Relaxed structures: KLaHf2O6

In KLaHf2O6, every Hf atom was replaced by Ti, Zr or Sn. Each began in the structure of KLaHf2O6, and the atoms and the lattice relaxed within its symmetry.

KLaHf2O6 (Pmm2), unstable to distortion according to a learned potential, relaxed in PBEsol (VASP):
{"group": "Pmm2", "cell": {"a": 4.064, "b": 8.219, "c": 4.083}, "sites": [["Hf", "2g", 0, 0.2471, 0.9231], ["K", "1c", 0.5, 0, 0.4237], ["La", "1d", 0.5, 0.5, 0.3784], ["O", "1a", 0, 0, 0.9324], ["O", "1b", 0, 0.5, 0.9614], ["O", "2g", 0, 0.2801, 0.4309], ["O", "2h", 0.5, 0.2818, 0.9381]]}

KLaHf2O6 (Pmm2), unstable to distortion according to a learned potential, relaxed in r2SCAN (VASP):
{"group": "Pmm2", "cell": {"a": 4.079, "b": 8.237, "c": 4.091}, "sites": [["Hf", "2g", 0, 0.2464, 0.9241], ["K", "1c", 0.5, 0, 0.4256], ["La", "1d", 0.5, 0.5, 0.3869], ["O", "1a", 0, 0, 0.9311], ["O", "1b", 0, 0.5, 0.9547], ["O", "2g", 0, 0.2788, 0.4306], ["O", "2h", 0.5, 0.28, 0.9361]]}

KLaTi2O6 (Pmm2), relaxed in PBEsol (VASP):
{"group": "Pmm2", "cell": {"a": 3.886, "b": 7.804, "c": 3.887}, "sites": [["K", "1c", 0.5, 0, 0.427], ["La", "1d", 0.5, 0.5, 0.4254], ["O", "1a", 0, 0, 0.9285], ["O", "1b", 0, 0.5, 0.9307], ["O", "2g", 0, 0.2714, 0.4293], ["O", "2h", 0.5, 0.2714, 0.9292], ["Ti", "2g", 0, 0.2439, 0.9257]]}

KLaTi2O6 (Pmm2), relaxed in r2SCAN (VASP):
{"group": "Pmm2", "cell": {"a": 3.907, "b": 7.84, "c": 3.907}, "sites": [["K", "1c", 0.5, 0, 0.4281], ["La", "1d", 0.5, 0.5, 0.4279], ["O", "1a", 0, 0, 0.9279], ["O", "1b", 0, 0.5, 0.9279], ["O", "2g", 0, 0.2704, 0.4279], ["O", "2h", 0.5, 0.2702, 0.9277], ["Ti", "2g", 0, 0.2432, 0.9284]]}

KLaZr2O6 (Pmm2), unstable to distortion according to a learned potential, relaxed in PBEsol (VASP):
{"group": "Pmm2", "cell": {"a": 4.093, "b": 8.299, "c": 4.135}, "sites": [["K", "1c", 0.5, 0, 0.4182], ["La", "1d", 0.5, 0.5, 0.3607], ["O", "1a", 0, 0, 0.9349], ["O", "1b", 0, 0.5, 0.9728], ["O", "2g", 0, 0.281, 0.4325], ["O", "2h", 0.5, 0.2837, 0.9452], ["Zr", "2g", 0, 0.2473, 0.919]]}

KLaSn2O6 (P4/mmm), unstable to distortion according to a learned potential, relaxed in PBEsol (VASP):
{"group": "P4/mmm", "cell": {"a": 4.048, "c": 8.176}, "sites": [["K", "1c", 0.5, 0.5, 0], ["La", "1d", 0.5, 0.5, 0.5], ["O", "1a", 0, 0, 0], ["O", "1b", 0, 0, 0.5], ["O", "4i", 0, 0.5, 0.2841], ["Sn", "2g", 0, 0, 0.2461]]}

KLaTi2O6 (Pmm2), held on the lattice of KLaHf2O6, relaxed in PBEsol (VASP):
{"group": "Pmm2", "cell": {"a": 4.064, "b": 8.219, "c": 4.083}, "sites": [["K", "1c", 0.5, 0, 0.4086], ["La", "1d", 0.5, 0.5, 0.3412], ["O", "1a", 0, 0, 0.9237], ["O", "1b", 0, 0.5, 0.9864], ["O", "2g", 0, 0.2712, 0.4619], ["O", "2h", 0.5, 0.271, 0.9517], ["Ti", "2g", 0, 0.2423, 0.8965]]}

KLaTi2O6 (Pmm2), held on the lattice of KLaHf2O6, relaxed in r2SCAN (VASP):
{"group": "Pmm2", "cell": {"a": 4.079, "b": 8.237, "c": 4.091}, "sites": [["K", "1c", 0.5, 0, 0.4107], ["La", "1d", 0.5, 0.5, 0.3475], ["O", "1a", 0, 0, 0.9244], ["O", "1b", 0, 0.5, 0.983], ["O", "2g", 0, 0.2702, 0.4606], ["O", "2h", 0.5, 0.2705, 0.9494], ["Ti", "2g", 0, 0.2416, 0.8972]]}
